Computed properties of CsRb3Ca2H8 (Amm2)

This crystal was built from Cs2CaH4 (I4/mmm) by replacing 75% of the Cs by Rb in an ordered pattern.

Method
We optimised the atoms and lattice with plane-wave HSE06 in VASP, keeping the symmetry. We then ran G0W0@HSE06 (VASP) on the result. For comparison we relaxed it with r2SCAN (VASP).

Computing times, on virtual CPUs of a shared Intel Xeon server
Method | k-points | One run
HSE06 (VASP) | 3×3×3 | 7 min on 8 CPUs
r2SCAN (VASP) | 4×4×4 | 4.1 min on 2 CPUs
revM06 (VASP) | 2×2×2 | 2.7 min on 4 CPUs
G0W0@HSE06 (VASP) | 2×2×2 | 23 min on 16 CPUs
evGW0@r2SCAN (VASP) | 2×2×2 | 18 min on 16 CPUs
One run is the wall time to compute the 14-atom cell from scratch, at fixed geometry with those k-points, plus any analysis of its bands, orbitals and charges, which differs between methods. Semilocal runs correct the energies, forces and stresses of HSE06 (VASP) for a coarse k-mesh, and a single run's time leaves them out.

The G0W0@HSE06 gap is rough, as its basis and k-mesh aren't fully converged. The HSE06 k-mesh is coarse, which can put its gap about 0.05 eV off.

Properties
Band gap (eV): HSE06 gives 4.18, G0W0@HSE06 gives 5.95, r2SCAN gives 3.51
Formation energy (eV/atom): HSE06 gives −0.362, r2SCAN gives −0.433
Volume per atom (Å³): HSE06 gives 21.96, r2SCAN gives 21.82
Harmonic-mean electron mass (m_e): HSE06 gives 0.763, r2SCAN gives 0.792

In HSE06 the gap is direct in this ordered cell. The self-consistent evGW0@r2SCAN in the program VASP gives a band gap of 6.13 eV.

Stability
At 0 K, the machine-learned potential MACE-MPA-0+D3(BJ) finds no imaginary vibration in a supercell of 56 atoms.

Structure
Orthorhombic, Amm2 (No. 38), with a = 6.404 Å, b = 6.403 Å, c = 14.998 Å
H 8f (0.252, 0.248, 0.0016), 2a (0, 0, 0.8449), 2b (1/2, 0, 0.3462), 2b (1/2, 0, 0.6561), 2a (0, 0, 0.1507)
Ca 2a (0, 0, 0.9994), 2b (1/2, 0, 0.5010)
Rb 2a (0, 0, 0.6467), 2b (1/2, 0, 0.1461), 2b (1/2, 0, 0.8532)
Cs 2a (0, 0, 0.3494)